Relaxed structures: SrZn2CO

In SrZn2CO, every Zn atom was replaced by Mg, Ca, Cd or Hg. Each began in the structure of SrZn2CO, and the atoms and the lattice relaxed within its symmetry.

SrCd2CO (P3m1), held on the lattice of SrZn2CO, relaxed in PBEsol (VASP):
{"group": "P3m1", "cell": {"a": 3.584, "c": 6.427}, "sites": [["C", "1a", 0, 0, 0.2534], ["Cd", "1a", 0, 0, 0.621], ["Cd", "1b", "1/3", "2/3", 0.3388], ["O", "1b", "1/3", "2/3", 0.7901], ["Sr", "1c", "2/3", "1/3", 0.9967]]}
